Computed properties of Ca2MgO2I2 (C2/m)

This crystal was built from Ca2HgO2Br2 (C2/m) by replacing Br by I, then replacing Hg by Mg.

r2SCAN: meta-GGA DFT (VASP), gave the structure
HSE06: hybrid DFT (VASP), at the r2SCAN geometry
PBEsol: plane-wave DFT (VASP), relaxed for itself

Computing times, on virtual CPUs of a shared Intel Xeon server
Method | k-points | One run
r2SCAN (VASP) | 7×7×7 | 3.6 min on 6 CPUs
PBEsol (VASP) | 7×7×7 | 3.9 min on 1 CPU
HSE06 (VASP) | 4×4×4 | 3.3 min on 16 CPUs
HSE06+BSE (VASP) | 6×6×6 | 52 min on 16 CPUs
One run is the wall time to compute the 7-atom cell from scratch, at fixed geometry with those k-points, plus any analysis of its bands, orbitals and charges, which differs between methods. The time of a method with +BSE in its name includes its semilocal bands and screening, but not the run whose gap it borrows.

Spin-orbit coupling is left out of the properties listed below, though the crystal holds I. The formation energy's elemental references include the I2 molecule. Optical values are for the mean permittivity over polarisations, from direct transitions, broadened by 0.1 eV or more, and lack excitons, local fields and phonons. They have a k-mesh of their own (12×12×12), which can leave them a few per cent off. For HSE06 they come from the transitions of r2SCAN, all moved by the difference between the direct gaps, which can jump by a few tenths of an eV where that gap changes its k-point or its bands. The onset of absorption is not the band gap. In tests on known crystals, it was typically 23% too low in PBEsol and 8% too low in r2SCAN, but 9% too high with the hybrid HSE06. In tests on transparent crystals, the index at 589 nm was typically 11% too high in PBEsol and 6% too high in r2SCAN, and 3 or 4% off with the hybrid HSE06.

{"space_group": "C2/m (No. 12)", "abc_angstrom": [11.745, 3.994, 8.132], "angles": [90, 121.94, 90], "sites": [["O", "4i", 0.1832, 0, 0.0686], ["Ca", "4i", 0.7905, 0, 0.1885], ["I", "4i", 0.5679, 0, 0.331], ["Mg", "2a", 0, 0, 0]]}

Ca has 5 I at 3.37 to 3.89 and 3 O at 2.27 to 2.29 Å; Mg has 4 I at 3.10 and 2 O at 1.92 Å.

Band gap (eV): r2SCAN gives 4.08, HSE06 gives 4.42, PBEsol gives 3.35
Formation energy (eV/atom): r2SCAN gives −2.491, PBEsol gives −2.336
Volume per atom (Å³): r2SCAN gives 23.12, PBEsol gives 22.17
Onset of strong absorption (10 per μm), in eV: r2SCAN gives 4.90, HSE06 gives 5.24, PBEsol gives 4.28
Reflectance at 589 nm (%): r2SCAN gives 12.2, HSE06 gives 11.5, PBEsol gives 15.2
Refractive index at 589 nm: r2SCAN gives 2.07, HSE06 gives 2.03, PBEsol gives 2.28

In r2SCAN the valence edge is mainly I p. Excitons were added by the Bethe-Salpeter equation (HSE06+BSE, in VASP), on r2SCAN bands moved rigidly to the gap of HSE06. The equation's k-mesh and limited bands can put its refractive index 5% off, or 10% near the absorption edge. HSE06's gap is often 1 to 3 eV too narrow in a wide-gap crystal, and about 1 eV in a thin film, which puts the excitons too low by as much, and an index up to 15% too high. In HSE06+BSE, the mean refractive index at 589 nm is 2.19.

At 0 K, PBEsol finds almost no stiffness against one strain.